Relaxed structures: GaSb

The outermost plane of Sb on both faces of a (110) film of GaSb was replaced by N, P or As. The film has 8 atoms in its cell. They relaxed, at the in-plane lattice that an earlier step gave it.

A (110) film of GaSb, about 9 Å thick, relaxed in LDA (VASP):
8
Lattice="6.0475 0 0 0 4.2762 0 0 0 19.415" pbc="T T F"
Sb 1.467 0 6.195
Ga 2.721 2.138 7.013
Ga 0.184 0 8.511
Sb 4.7 2.138 8.703
Sb 1.676 0 10.712
Ga 3.208 2.138 10.904
Ga 5.745 0 12.402
Sb 4.491 2.138 13.22

A (110) film of GaSb, about 9 Å thick, with N for the outermost Sb, relaxed in LDA (VASP):
8
Lattice="6.0475 0 0 0 4.2762 0 0 0 19.9875" pbc="T T F"
N 1.832 0 7.639
Ga 2.27 2.138 7.551
Ga 0.315 0 8.769
Sb 4.655 2.138 8.825
Sb 1.631 0 11.162
Ga 3.338 2.138 11.219
N 4.856 2.138 12.348
Ga 5.294 0 12.436

A (110) film of GaSb, about 9 Å thick, with P for the outermost Sb, relaxed in LDA (VASP):
8
Lattice="6.0475 0 0 0 4.2762 0 0 0 19.9875" pbc="T T F"
P 1.54 0 6.896
Ga 2.581 2.138 7.416
Ga 0.226 0 8.828
Sb 4.724 2.138 8.914
Sb 1.7 0 11.073
Ga 3.25 2.138 11.16
Ga 5.605 0 12.572
P 4.564 2.138 13.091

A (110) film of GaSb, about 9 Å thick, with As for the outermost Sb, relaxed in LDA (VASP):
8
Lattice="6.0475 0 0 0 4.2762 0 0 0 19.9875" pbc="T T F"
As 1.508 0 6.745
Ga 2.625 2.138 7.371
Ga 0.219 0 8.822
Sb 4.719 2.138 8.937
Sb 1.696 0 11.05
Ga 3.242 2.138 11.165
Ga 5.649 0 12.616
As 4.531 2.138 13.243
